Relaxed structures: In3Bi3Se8

In In3Bi3Se8, a fraction x of the Se atoms was replaced by S. Every composition used one cell of 14 atoms with 8 of these sites, and the atoms and the lattice relaxed.

In3Bi3Se8 (R-3m), relaxed in PBEsol (VASP):
{"group": "R-3m", "cell": {"a": 8.447, "c": 20.354}, "sites": [["Bi", "9d", 0, 0.5, 0.5], ["In", "3a", 0, 0, 0], ["In", "6c", 0, 0, 0.3802], ["Se", "6c", 0, 0, 0.2475], ["Se", "18h", 0.0215, 0.5108, 0.7475]]}

In3Bi3Se7S (R3m), relaxed in PBEsol (VASP):
{"group": "R3m", "cell": {"a": 8.397, "c": 20.293}, "sites": [["Bi", "9b", 0.169, 0.3379, 0.8342], ["In", "3a", 0, 0, 0.0021], ["In", "3a", 0, 0, 0.3704], ["In", "3a", 0, 0, 0.6224], ["S", "3a", 0, 0, 0.2433], ["Se", "3a", 0, 0, 0.7549], ["Se", "9b", 0.0181, 0.509, 0.7474], ["Se", "9b", 0.1771, 0.3543, 0.5873]]}

In3Bi3Se3S5 (P1), relaxed in PBEsol (VASP):
14
Lattice="4.1086 2.3625 6.5981 -4.1149 2.358 6.6036 -0.0071 -4.7707 6.6187" pbc="T T T"
Bi -2.028 1.164 3.282
S 0.005 -0.001 4.835
In -4.057 2.326 6.642
In 0.031 0.141 7.429
Se -0.001 -2.464 8.168
S -2.185 1.244 8.2
S 2.235 1.27 8.217
Bi -4.108 -0.005 9.885
Bi -2.071 3.52 9.88
S -2.237 -1.331 11.611
Se 2.157 -1.286 11.647
Se -0.004 2.415 11.647
In -0.135 -0.139 12.415
S -0.02 -0.056 14.965

In3Bi3SeS7 (Cm), relaxed in PBEsol (VASP):
{"group": "Cm", "cell": {"a": 13.863, "b": 8.144, "c": 8.048, "beta": 124.39}, "sites": [["Bi", "2a", 0.0015, 0, 0.5059], ["Bi", "4b", 0.2489, 0.2475, 0.0016], ["In", "2a", 0.0062, 0, 0.0075], ["In", "2a", 0.1125, 0.5, 0.3572], ["In", "2a", 0.3815, 0, 0.6263], ["S", "2a", 0.2387, 0, 0.2383], ["S", "2a", 0.2472, 0, 0.7549], ["S", "2a", 0.2525, 0.5, 0.2461], ["S", "4b", 0.0039, 0.2326, 0.7655], ["S", "4b", 0.4965, 0.2674, 0.2357], ["Se", "2a", 0.2611, 0.5, 0.7582]]}

In3Bi3S8 (R-3m), relaxed in PBEsol (VASP):
{"group": "R-3m", "cell": {"a": 8.111, "c": 19.412}, "sites": [["Bi", "9d", 0, 0.5, 0.5], ["In", "3a", 0, 0, 0], ["In", "6c", 0, 0, 0.3805], ["S", "6c", 0, 0, 0.248], ["S", "18h", 0.0207, 0.5104, 0.7472]]}
